Relaxed structures: Ga3Al2Sb5

In Ga3Al2Sb5, one Ga atom in 9 (site 2 of 3) was replaced by Zn, Ge or Hg. All runs used one cell of 30 atoms, in which the atoms and the lattice relaxed.

Zn substituting for Ga (site 2 of 3) in Ga3Al2Sb5 (Cm), 1 in 9, relaxed in PBEsol (VASP):
30
Lattice="-6.5035 -3.7548 -0.0311 6.5057 -3.7586 0.0155 2.2313 1.2882 17.6469" pbc="T T T"
Sb -2.156 -3.748 2.647
Sb 2.182 -3.752 2.663
Sb 0.011 0.006 2.656
Ga 0.008 -5.007 3.527
Ga -2.161 -1.247 3.533
Ga 2.173 -1.248 3.543
Sb 0.021 -5.007 6.169
Sb -2.14 -1.236 6.176
Sb 2.18 -1.237 6.185
Al -4.313 -2.49 7.066
Al 0.016 -2.511 7.081
Al 4.339 -2.489 7.097
Sb -4.321 -2.495 9.728
Sb 0.039 -2.45 9.738
Sb 4.403 -2.499 9.753
Ga -2.134 -3.739 10.53
Ga 2.201 -3.737 10.546
Zn 0.03 0.017 10.579
Sb -2.107 -3.723 13.192
Sb 2.228 -3.722 13.207
Sb 0.064 0.037 13.183
Ga 0.055 -4.996 14.072
Ga -2.099 -1.212 14.063
Ga 2.206 -1.213 14.087
Sb 0.067 -4.965 16.728
Sb -2.103 -1.214 16.722
Sb 2.239 -1.218 16.743
Al 0.062 -2.465 17.623
Al 4.402 -2.473 17.638
Al 2.227 1.286 17.632

Ge substituting for Ga (site 2 of 3) in Ga3Al2Sb5 (Cm), 1 in 9, relaxed in PBEsol (VASP):
30
Lattice="-6.5608 -3.7879 0.0001 6.5566 -3.7807 0 2.187 1.2627 17.6093" pbc="T T T"
Sb -2.194 -3.79 2.657
Sb 2.178 -3.786 2.657
Sb 0.002 0.001 2.655
Ga -0.007 -5.047 3.499
Ga -2.187 -1.263 3.488
Ga 2.182 -1.264 3.499
Sb -0.004 -5.046 6.162
Sb -2.187 -1.263 6.151
Sb 2.185 -1.261 6.162
Al -4.372 -2.524 7.024
Al -0.003 -2.52 7.026
Al 4.373 -2.524 7.026
Sb -0.009 -2.576 9.705
Sb -4.319 -2.494 9.704
Sb 4.321 -2.501 9.705
Ge 0.005 0.003 10.535
Ga -2.186 -3.791 10.621
Ga 2.18 -3.778 10.621
Sb -2.186 -3.786 13.247
Sb 2.185 -3.781 13.247
Sb 0.001 0 13.222
Ga 0 -5.039 14.067
Ga -2.19 -1.264 14.063
Ga 2.193 -1.261 14.067
Sb -0.002 -5.053 16.72
Sb -2.177 -1.257 16.719
Sb 2.18 -1.256 16.72
Al -4.367 -2.522 17.596
Al 0.001 -2.526 17.598
Al 4.369 -2.517 17.598

Hg substituting for Ga (site 2 of 3) in Ga3Al2Sb5 (Cm), 1 in 9, relaxed in PBEsol (VASP):
30
Lattice="-6.5299 -3.7701 -0.0316 6.532 -3.7737 0.0158 2.2412 1.2939 17.7249" pbc="T T T"
Al -2.177 -3.761 -0.01
Al 2.186 -3.779 0.006
Sb -2.165 -3.76 2.663
Sb 2.193 -3.769 2.679
Sb 0.007 0.004 2.654
Ga 0.008 -5.034 3.523
Ga -2.165 -1.25 3.54
Ga 2.176 -1.25 3.539
Sb 0.017 -5.039 6.169
Sb -2.146 -1.239 6.188
Sb 2.176 -1.239 6.184
Al -4.327 -2.498 7.059
Al 0.015 -2.537 7.068
Al 4.342 -2.492 7.084
Sb 0.041 -2.58 9.725
Sb -4.235 -2.445 9.721
Sb 4.319 -2.448 9.741
Ga -2.141 -3.753 10.61
Ga 2.211 -3.751 10.626
Hg 0.027 0.016 10.607
Sb -2.113 -3.737 13.27
Sb 2.24 -3.735 13.286
Sb 0.073 0.042 13.358
Ga 0.059 -4.996 14.17
Ga -2.115 -1.221 14.153
Ga 2.235 -1.224 14.185
Sb 0.066 -4.975 16.828
Sb -2.115 -1.221 16.818
Sb 2.256 -1.229 16.844
Al 2.233 1.289 17.709
